Relaxed structures: Cd2Mn2SeTe3

In Cd2Mn2SeTe3, every Cd atom was replaced by Mg, Zn or Hg. Each began in the structure of Cd2Mn2SeTe3, and the atoms and the lattice relaxed within its symmetry.

Cd2Mn2SeTe3 (P3m1), spin-polarized, relaxed in r2SCAN (GPAW):
{"group": "P3m1", "cell": {"a": 4.157, "c": 13.61}, "sites": [["Cd", "1b", "1/3", "2/3", 0.0038], ["Cd", "1b", "1/3", "2/3", 0.491], ["Mn", "1b", "1/3", "2/3", 0.2601], ["Mn", "1b", "1/3", "2/3", 0.7468], ["Se", "1a", 0, 0, 0.3684], ["Te", "1a", 0, 0, 0.8681], ["Te", "1c", "2/3", "1/3", 0.1374], ["Te", "1c", "2/3", "1/3", 0.6244]]}

Cd2Mn2SeTe3 (P3m1), spin-polarized, relaxed in WC (SIESTA):
{"group": "P3m1", "cell": {"a": 4.098, "c": 13.465}, "sites": [["Cd", "1b", "1/3", "2/3", 0.0043], ["Cd", "1b", "1/3", "2/3", 0.4898], ["Mn", "1b", "1/3", "2/3", 0.2616], ["Mn", "1b", "1/3", "2/3", 0.7463], ["Se", "1a", 0, 0, 0.366], ["Te", "1a", 0, 0, 0.8655], ["Te", "1c", "2/3", "1/3", 0.1397], ["Te", "1c", "2/3", "1/3", 0.6268]]}

Mg2Mn2SeTe3 (P3m1), spin-polarized, not the ground state, relaxed in WC (SIESTA):
{"group": "P3m1", "cell": {"a": 4.063, "c": 13.351}, "sites": [["Mg", "1b", "1/3", "2/3", 0.003], ["Mg", "1b", "1/3", "2/3", 0.4897], ["Mn", "1b", "1/3", "2/3", 0.2592], ["Mn", "1b", "1/3", "2/3", 0.7462], ["Se", "1a", 0, 0, 0.3721], ["Te", "1a", 0, 0, 0.8702], ["Te", "1c", "2/3", "1/3", 0.136], ["Te", "1c", "2/3", "1/3", 0.6236]]}

Zn2Mn2SeTe3 (P3m1), spin-polarized, unstable to distortion according to a learned potential, relaxed in WC (SIESTA):
{"group": "P3m1", "cell": {"a": 3.982, "c": 12.959}, "sites": [["Mn", "1b", "1/3", "2/3", 0.2628], ["Mn", "1b", "1/3", "2/3", 0.7457], ["Se", "1a", 0, 0, 0.3744], ["Te", "1a", 0, 0, 0.8739], ["Te", "1c", "2/3", "1/3", 0.131], ["Te", "1c", "2/3", "1/3", 0.6176], ["Zn", "1b", "1/3", "2/3", 0.0048], ["Zn", "1b", "1/3", "2/3", 0.4898]]}

Hg2Mn2SeTe3 (P3m1), spin-polarized, relaxed in r2SCAN (GPAW) (doubtful: it relaxed to a cell whose proportions differ from the given one's by over 8%):
{"group": "P3m1", "cell": {"a": 3.761, "c": 18.376}, "sites": [["Hg", "1b", "1/3", "2/3", 0.0045], ["Hg", "1b", "1/3", "2/3", 0.4897], ["Mn", "1b", "1/3", "2/3", 0.263], ["Mn", "1b", "1/3", "2/3", 0.745], ["Se", "1a", 0, 0, 0.3332], ["Te", "1a", 0, 0, 0.8318], ["Te", "1c", "2/3", "1/3", 0.1747], ["Te", "1c", "2/3", "1/3", 0.6581]]}

Zn2Mn2SeTe3 (P3m1), held on the lattice of Cd2Mn2SeTe3, spin-polarized, relaxed in PBE (VASP):
{"group": "P3m1", "cell": {"a": 4.156, "c": 13.674}, "sites": [["Mn", "1b", "1/3", "2/3", 0.2764], ["Mn", "1b", "1/3", "2/3", 0.7517], ["Se", "1a", 0, 0, 0.3575], ["Te", "1a", 0, 0, 0.8581], ["Te", "1c", "2/3", "1/3", 0.1187], ["Te", "1c", "2/3", "1/3", 0.607], ["Zn", "1b", "1/3", "2/3", 0.0242], ["Zn", "1b", "1/3", "2/3", 0.5064]]}

Zn2Mn2SeTe3 (P3m1), held on the lattice of Cd2Mn2SeTe3, spin-polarized, relaxed in WC (SIESTA):
{"group": "P3m1", "cell": {"a": 4.098, "c": 13.466}, "sites": [["Mn", "1b", "1/3", "2/3", 0.2628], ["Mn", "1b", "1/3", "2/3", 0.7465], ["Se", "1a", 0, 0, 0.3734], ["Te", "1a", 0, 0, 0.8732], ["Te", "1c", "2/3", "1/3", 0.1302], ["Te", "1c", "2/3", "1/3", 0.6169], ["Zn", "1b", "1/3", "2/3", 0.0062], ["Zn", "1b", "1/3", "2/3", 0.4909]]}
